Crystal record: Sc3InAl2N6 (P3m1)

The starting structure is that of ScN (Fm-3m), with 1/3 of the Sc replaced by Al and 1/6 of the Sc replaced by In in one ordered arrangement.

Method
Our DFT code relaxed the cell in PBEsol, with our DFT code's soft PAW datasets, plane waves to 420 eV, Gaussian smearing of 0.02 eV. That geometry also served for the hybrid HSEsol (our DFT code). A copy was also relaxed with the machine-learned potential PET-OMAD-S.

The HSEsol k-mesh misses a band edge, which was reached by a step of 0.25 eV along the PBEsol bands. A review of the runs doubts the band gap from SCAN (VASP), as the k-points may have missed a band edge, or a crossing of bands.

Structure
data_Sc3InAl2N6
_symmetry_space_group_name_H-M 'P3m1'
_symmetry_Int_Tables_number 156
_cell_length_a 3.092
_cell_length_b 3.092
_cell_length_c 15.147
_cell_angle_alpha 90
_cell_angle_beta 90
_cell_angle_gamma 120
loop_
_atom_site_label
_atom_site_fract_x
_atom_site_fract_y
_atom_site_fract_z
N1 0.6667 0.3333 0.9298
N2 0 0 0.7578
N3 0.3333 0.6667 0.5858
N4 0.6667 0.3333 0.4162
N5 0 0 0.2289
N6 0.3333 0.6667 0.08
Al1 0 0 0.004
Al2 0.6667 0.3333 0.1567
Sc1 0.3333 0.6667 0.8443
Sc2 0.6667 0.3333 0.6721
Sc3 0 0 0.4999
In1 0.3333 0.6667 0.3243

Stability
At 0 K, PBEsol finds no imaginary vibration at the zone centre.

Properties
Property | PBEsol | HSEsol | PET-OMAD-S
Band gap (eV) | 0.52 | 1.57 | n/a
Formation energy (eV/atom) | −1.366 | n/a | −1.399
Volume per atom (Å³) | 10.45 | n/a | 10.42
Mean static permittivity | 39.9 | n/a | n/a

In PBEsol the gap is indirect; the valence edge is mainly N p; the conduction edge is mainly Sc d.

Computing times, on virtual CPUs of a shared Intel Xeon (Granite Rapids) server
Method | k-points | One run
PBEsol (our DFT code) | 9×9×2 | 45 s on 1 CPU
SCAN (VASP) | 9×9×2 | not given
HSEsol (our DFT code) | 5×5×1 | 46 s on 1 CPU
PET-OMAD-S | n/a | under 1 s on 1 CPU
One run is the wall time to compute the 12-atom cell from scratch, at fixed geometry with those k-points, plus any analysis of its bands, orbitals and charges, which differs between methods.